Crystal record: NbW2MoS8 (P-6m2)

The starting structure is that of WS2 (P6_3/mmc), with 1/4 of the W replaced by Mo and 1/4 of the W replaced by Nb in one ordered arrangement.

Structure relaxed by PBE+D3(BJ) in the program GPAW.

Computing times, on virtual CPUs of a shared server
Method | k-points | One run
PBE+D3(BJ) (GPAW) | 11×11×1 | 2.5 min on 2 CPUs
r2SCAN+rVV10 (VASP) | 11×11×1 | not given
One run is the wall time to compute the 12-atom cell from scratch, at fixed geometry with those k-points, plus any analysis of its bands, orbitals and charges, which differs between methods.

The density of states is a broadened average over interpolated bands, and can be 20% or more from the value at the Fermi level itself. The orbitals' densities at the program's own Fermi level add up to more than the PBE+D3(BJ) density of states. Two such values in three are over 10% too low, and some by half. The formation energy's elemental references include the S8 molecule.

Hexagonal, P-6m2 (No. 187), with a = 3.187 Å, c = 24.036 Å
S 2i (2/3, 1/3, 0.1850), 2g (0, 0, 0.0667), 2i (2/3, 1/3, 0.3150), 2g (0, 0, 0.4354)
Nb 1e (2/3, 1/3, 0)
Mo 1f (2/3, 1/3, 1/2)
W 2g (0, 0, 0.2500)

Formation energy (eV/atom): PBE+D3(BJ) gives −1.023
Volume per atom (Å³): PBE+D3(BJ) gives 17.62
Density of states within 0.4 eV of E_F (states/eV per atom): PBE+D3(BJ) gives 0.19

It has no band gap in PBE+D3(BJ), and the states at the Fermi level are mainly Nb d and S p.